Relaxed structures: CeO2

In CeO2, every Ce atom was replaced by V, Zr or Hf. Each began in the structure of CeO2, and the atoms and the lattice relaxed within its symmetry.

CeO2 (Fm-3m), relaxed in vdW-DF-cx+U (VASP):
{"group": "Fm-3m", "cell": {"a": 5.456}, "sites": [["Ce", "4a", 0, 0, 0], ["O", "8c", 0.25, 0.25, 0.25]]}

VO2 (Fm-3m), spin-polarized, unstable to distortion according to a learned potential, relaxed in LDA (GPAW):
{"group": "Fm-3m", "cell": {"a": 4.654}, "sites": [["O", "8c", 0.25, 0.25, 0.25], ["V", "4a", 0, 0, 0]]}

VO2 (Fm-3m), spin-polarized, unstable to distortion according to a learned potential, relaxed in vdW-DF-cx+U (VASP):
{"group": "Fm-3m", "cell": {"a": 4.746}, "sites": [["O", "8c", 0.25, 0.25, 0.25], ["V", "4a", 0, 0, 0]]}

VO2 (Fm-3m), spin-polarized, unstable to distortion according to a learned potential, relaxed in r2SCAN+rVV10 (VASP):
{"group": "Fm-3m", "cell": {"a": 4.711}, "sites": [["O", "8c", 0.25, 0.25, 0.25], ["V", "4a", 0, 0, 0]]}

ZrO2 (Fm-3m), unstable to distortion according to a learned potential, relaxed in LDA (GPAW):
{"group": "Fm-3m", "cell": {"a": 5.007}, "sites": [["O", "8c", 0.25, 0.25, 0.25], ["Zr", "4a", 0, 0, 0]]}

ZrO2 (Fm-3m), unstable to distortion according to a learned potential, relaxed in vdW-DF-cx+U (VASP):
{"group": "Fm-3m", "cell": {"a": 5.079}, "sites": [["O", "8c", 0.25, 0.25, 0.25], ["Zr", "4a", 0, 0, 0]]}

HfO2 (Fm-3m), unstable to distortion according to a learned potential, relaxed in vdW-DF-cx+U (VASP):
{"group": "Fm-3m", "cell": {"a": 5.033}, "sites": [["Hf", "4a", 0, 0, 0], ["O", "8c", 0.25, 0.25, 0.25]]}

HfO2 (Fm-3m), held on the lattice of CeO2, relaxed in LDA (GPAW):
{"group": "Fm-3m", "cell": {"a": 5.366}, "sites": [["Hf", "4a", 0, 0, 0], ["O", "8c", 0.25, 0.25, 0.25]]}

HfO2 (Fm-3m), held on the lattice of CeO2, relaxed in vdW-DF-cx+U (VASP):
{"group": "Fm-3m", "cell": {"a": 5.456}, "sites": [["Hf", "4a", 0, 0, 0], ["O", "8c", 0.25, 0.25, 0.25]]}

HfO2 (Fm-3m), held on the lattice of CeO2, relaxed in r2SCAN+rVV10 (VASP):
{"group": "Fm-3m", "cell": {"a": 5.422}, "sites": [["Hf", "4a", 0, 0, 0], ["O", "8c", 0.25, 0.25, 0.25]]}

HfO2 (Fm-3m), held on the lattice of CeO2, relaxed in PBE (CP2K):
{"group": "Fm-3m", "cell": {"a": 5.477}, "sites": [["Hf", "4a", 0, 0, 0], ["O", "8c", 0.25, 0.25, 0.25]]}
